Relaxed structures: InSe

In a sheet of InSe, every Se atom was replaced by S or Te. Each began in the structure of InSe, and the atoms and the in-plane lattice relaxed within its symmetry.

A sheet of InSe, relaxed in RPBE (SIESTA):
4
Lattice="4.2112 0 0 -2.1056 5.7035 0 0 0 16.0856" pbc="T T F"
Se 2.106 2.452 6.318
In 0 1.391 7.713
In 2.106 4.313 8.373
Se 0 3.252 9.767

A sheet of InS, relaxed in RPBE (SIESTA):
4
Lattice="4.0439 0 0 -2.0219 5.6209 0 0 0 16.2719" pbc="T T F"
S 2.022 2.424 6.552
In 0 1.382 7.802
In 2.022 4.238 8.47
S 0 3.197 9.719

A sheet of InTe, relaxed in RPBE (SIESTA):
4
Lattice="4.482 0 0 -2.241 5.8297 0 0 0 16.6135" pbc="T T F"
Te 2.241 2.482 6.409
In 0 1.395 7.973
In 2.241 4.435 8.641
Te 0 3.348 10.205

A sheet of InTe, held on the lattice of InSe, relaxed in RPBE (SIESTA):
4
Lattice="4.2114 0 0 -2.1057 5.7033 0 0 0 16.0856" pbc="T T F"
Te 2.106 2.507 6.06
In 0 1.368 7.686
In 2.106 4.335 8.4
Te 0 3.196 10.026
